Relaxed structures: SiGe

One point defect at a time was put into SiGe: Si vacancy (site 1 of 7); Si vacancy (site 4 of 7); Ge vacancy (site 2 of 7). The perfect cell has 28 atoms. Its lattice was held, and the atoms relaxed.

SiGe (P1), relaxed in r2SCAN (VASP):
28
Lattice="-6.5016 1.9621 -0.0005 0 7.8485 0 1.1813 -3.9243 -11.7012" pbc="T T T"
Ge 0.565 -1.962 -10.451
Ge 0.565 1.963 -10.451
Si -1.797 -1.963 -9.98
Si -1.797 1.962 -9.98
Si -2.38 0 -8.786
Si -2.38 3.924 -8.786
Si -4.702 0 -8.387
Si -4.702 3.924 -8.387
Ge -5.286 1.962 -7.133
Ge -5.286 5.887 -7.133
Ge -1.204 0 -6.683
Ge -1.204 3.924 -6.683
Si -1.792 1.962 -5.429
Si -1.792 5.886 -5.429
Si -4.105 1.962 -5.043
Si -4.105 5.886 -5.043
Ge -4.702 3.925 -3.803
Ge -4.702 7.849 -3.803
Ge -0.608 1.962 -3.337
Ge -0.608 5.886 -3.337
Si -1.16 0 -2.067
Si -1.16 3.925 -2.067
Ge -3.517 3.925 -1.66
Ge -3.517 7.849 -1.66
Ge -4.161 1.962 -0.368
Ge -4.161 5.887 -0.368
Si -0.029 3.924 -0.009
Si -0.029 7.848 -0.009

A neutral Si vacancy (site 4 of 7) in SiGe (P1), 28-atom cell, relaxed in r2SCAN (VASP):
27
Lattice="-6.5016 1.9621 -0.0005 0 7.8485 0 1.1813 -3.9243 -11.7012" pbc="T T T"
Si 1.14 -0.038 -11.645
Si 1.117 3.966 -11.627
Ge 0.543 1.95 -10.443
Ge 0.541 -1.941 -10.262
Si -1.87 -1.896 -9.902
Si -1.838 1.939 -9.942
Si -2.39 3.936 -8.789
Si -2.517 0.036 -8.676
Si -4.701 3.916 -8.401
Ge -5.181 1.824 -7.326
Ge -5.231 5.967 -7.28
Ge -1.134 -0.026 -6.71
Ge -1.152 3.938 -6.708
Si -1.745 1.952 -5.458
Si -1.77 5.885 -5.427
Si -4.09 1.931 -5.134
Si -4.099 5.91 -5.119
Ge -4.699 3.916 -3.879
Ge -4.687 7.85 -3.817
Ge -0.601 1.959 -3.341
Ge -0.596 5.882 -3.304
Si -1.158 0.015 -2.033
Si -1.163 3.901 -2.036
Ge -3.534 3.924 -1.683
Ge -3.528 7.855 -1.64
Ge -4.176 5.876 -0.355
Ge -4.175 1.981 -0.346

A neutral Si vacancy (site 4 of 7) in SiGe (P1), 28-atom cell, relaxed in PBEsol (GPAW):
27
Lattice="-6.5128 1.9665 -0.0012 0 7.8661 0 1.182 -3.933 -11.7225" pbc="T T T"
Si 1.128 -0.016 -11.658
Si 1.102 -3.79 -11.575
Ge 0.546 1.999 -10.463
Ge 0.531 -1.835 -10.111
Si -1.838 1.961 -9.952
Si -1.928 -1.805 -9.872
Si -2.405 3.984 -8.823
Si -2.636 0.117 -8.615
Si -4.709 3.87 -8.411
Ge -5.083 1.571 -7.563
Ge -5.266 5.92 -7.251
Ge -1.051 -0.061 -6.784
Ge -1.177 3.94 -6.716
Si -1.715 1.899 -5.503
Si -1.762 5.91 -5.434
Si -4.09 1.854 -5.255
Si -4.098 5.904 -5.116
Ge -4.7 3.855 -3.95
Ge -4.692 7.858 -3.822
Ge -0.597 1.964 -3.361
Ge -0.596 5.922 -3.287
Si -1.153 0.049 -1.99
Si -1.155 3.915 -2.042
Ge -3.544 3.93 -1.72
Ge -3.542 7.901 -1.626
Ge -4.19 5.893 -0.364
Ge -4.2 2.019 -0.321
